Relaxed structures: Ba2N

Films of Ba2N with (11-20) faces were cut to different thicknesses. Each has the bulk's composition, and bare surfaces. The in-plane lattice was held at the bulk's, and all atoms relaxed.

Ba2N (R-3m), relaxed in PBEsol (GPAW):
{"group": "R-3m", "cell": {"a": 3.95, "c": 22.491}, "sites": [["Ba", "6c", 0, 0, 0.2671], ["N", "3a", 0, 0, 0]]}

The (11-20) surface of Ba2N (R-3m), 3.9 Å film, relaxed in PBEsol (GPAW):
6
Lattice="7.8363 -0.0024 0 -1.9886 6.5455 0 0 0 14.9706" pbc="T T F"
Ba 0.823 2.017 6.304
Ba 5.025 4.526 6.304
N 0 0 7.502
N -0.994 3.273 7.468
Ba 6.019 1.253 8.667
Ba -0.172 5.29 8.667

The (11-20) surface of Ba2N (R-3m), 3.9 Å film, relaxed in LDA (SIESTA):
6
Lattice="7.5745 -0.0201 0 -1.937 6.3755 0 0 0 14.9706" pbc="T T F"
Ba 0.859 1.963 6.343
Ba 4.778 4.392 6.343
N -0.968 3.188 7.445
N 0 0 7.525
Ba 5.747 1.204 8.627
Ba -0.109 5.151 8.627

The (11-20) surface of Ba2N (R-3m), 5.9 Å film, relaxed in PBEsol (GPAW):
9
Lattice="7.8363 -0.0024 0 -1.9886 6.5455 0 0 0 16.9411" pbc="T T F"
Ba 0.821 1.745 6.386
Ba 5.027 4.798 6.386
N -0.994 3.273 6.864
N 0 0 8.471
Ba 5.665 1.641 8.471
Ba 0.183 4.902 8.471
N -0.994 3.273 10.077
Ba 0.821 1.745 10.555
Ba 5.027 4.798 10.555

The (11-20) surface of Ba2N (R-3m), 5.9 Å film, relaxed in LDA (SIESTA):
9
Lattice="7.5745 -0.0201 0 -1.937 6.3755 0 0 0 16.9411" pbc="T T F"
Ba 0.839 1.661 6.463
Ba 4.799 4.694 6.463
N -0.968 3.188 6.881
N 0 0 8.471
Ba 5.382 1.619 8.471
Ba 0.255 4.737 8.471
N -0.968 3.188 10.06
Ba 0.839 1.661 10.478
Ba 4.799 4.694 10.478

The (11-20) surface of Ba2N (R-3m), 7.9 Å film, relaxed in PBEsol (GPAW):
12
Lattice="7.8363 -0.0024 0 -1.9886 6.5455 0 0 0 18.9117" pbc="T T F"
Ba 0.74 1.856 6.275
Ba 5.108 4.687 6.275
N -0.994 3.273 7.351
N 0 0 7.891
Ba 5.788 1.428 8.651
Ba 0.06 5.115 8.651
Ba 1.054 1.842 10.261
Ba 4.794 4.701 10.261
N -0.994 3.273 11.021
N 0 0 11.561
Ba 6.102 1.414 12.637
Ba -0.255 5.129 12.637

The (11-20) surface of Ba2N (R-3m), 7.9 Å film, relaxed in LDA (SIESTA):
12
Lattice="7.5745 -0.0201 0 -1.937 6.3755 0 0 0 18.9117" pbc="T T F"
Ba 0.811 1.774 6.397
Ba 4.827 4.582 6.397
N -0.968 3.188 7.314
N 0 0 8.035
Ba 5.51 1.445 8.671
Ba 0.127 4.91 8.671
Ba 1.096 1.722 10.241
Ba 4.542 4.633 10.241
N -0.968 3.188 10.876
N 0 0 11.597
Ba 5.795 1.394 12.515
Ba -0.158 4.961 12.515

The (11-20) surface of Ba2N (R-3m), 9.9 Å film, relaxed in PBEsol (GPAW):
15
Lattice="7.8363 -0.0024 0 -1.9886 6.5455 0 0 0 20.8823" pbc="T T F"
Ba 0.817 1.733 6.32
Ba 5.031 4.81 6.32
N -0.994 3.273 6.973
N 0 0 8.257
Ba 5.684 1.65 8.47
Ba 0.164 4.893 8.47
Ba 0.992 1.616 10.441
N -0.994 3.273 10.441
Ba 4.856 4.927 10.441
Ba 5.684 1.65 12.413
Ba 0.164 4.893 12.413
N 0 0 12.625
N -0.994 3.273 13.909
Ba 0.817 1.733 14.562
Ba 5.031 4.81 14.562

The (11-20) surface of Ba2N (R-3m), 9.9 Å film, relaxed in LDA (SIESTA):
15
Lattice="7.5745 -0.0201 0 -1.937 6.3755 0 0 0 20.8823" pbc="T T F"
Ba 0.85 1.666 6.457
Ba 4.788 4.689 6.457
N -0.968 3.188 7.032
N 0 0 8.317
Ba 5.417 1.614 8.531
Ba 0.22 4.742 8.531
Ba 1.002 1.547 10.441
N -0.968 3.188 10.441
Ba 4.635 4.809 10.441
Ba 5.417 1.614 12.351
Ba 0.22 4.742 12.351
N 0 0 12.565
N -0.968 3.188 13.85
Ba 0.85 1.666 14.425
Ba 4.788 4.689 14.425
